Relaxed structures: ScRu

In ScRu, every Ru atom was replaced by Cu, Ag or Pt. Each began in the structure of ScRu, and the atoms and the lattice relaxed within its symmetry.

ScPt (Pm-3m), held on the lattice of ScRu, relaxed in PBE (GPAW):
{"group": "Pm-3m", "cell": {"a": 3.21}, "sites": [["Pt", "1a", 0, 0, 0], ["Sc", "1b", 0.5, 0.5, 0.5]]}
